InVSe4 (Cmmm)

InVSe4 was built from BiTaSe4 (Cmmm; itself made from NbO2 by substitution) by replacing Bi by In, then replacing Ta by V.

PBEsol: plane-wave DFT, gave the structure
PET-OMat-S: machine-learned potential, relaxed for itself
r2SCAN: meta-GGA DFT, at the PBEsol geometry

Computing times, on virtual CPUs of a shared Intel Xeon (Granite Rapids) server
Method | k-points | One run
PBEsol | 6×6×10 | 2.6 min on 2 CPUs
r2SCAN | 6×6×10 | 3.6 min on 2 CPUs
PET-OMat-S | n/a | under 1 s on 1 CPU
One run is the wall time to compute the 6-atom cell from scratch, at fixed geometry with those k-points, plus any analysis of its bands, orbitals and charges, which differs between methods.

A machine-learned potential finds that this structure, once disturbed, distorts and gains at least 80 meV per atom. The density of states is a broadened average over interpolated bands, and can be 20% or more from the value at the Fermi level itself. Bulk InVSe4 was computed with parallel spins. At its relaxed geometry under PBEsol, the lower of two antiparallel starts ends within 15 meV per magnetic atom, so the true order is left open.

The crystal is orthorhombic (Cmmm). Its primitive cell in JSON:
{"lattice_angstrom": [[4.2615, -4.355, 0.0], [4.2615, 4.355, 0.0], [0.0, 0.0, 3.8363]], "species": ["Se", "Se", "Se", "Se", "V", "In"], "fractional": [[0.3213, 0.6787, 0.0], [0.7858, 0.7858, 0.5], [0.6787, 0.3213, 0.0], [0.2142, 0.2142, 0.5], [0.5, 0.5, 0.5], [0.0, 0.0, 0.0]]}

Property | PBEsol | PET-OMat-S | r2SCAN
Formation energy (eV/atom) | −0.320 | −0.331 | n/a
Spin moment per atom (μB) | 0.10 | n/a | 0.08
Volume per atom (Å³) | 23.73 | 25.01 | n/a
Density of states at E_F (states/eV per atom) | 0.63 | n/a | 0.55

It has no band gap in PBEsol, and the states at the Fermi level are mainly Se p and V d.

At 0 K, PET-OMat-S finds it unstable, with imaginary vibration at the zone centre (down to 42i cm⁻¹).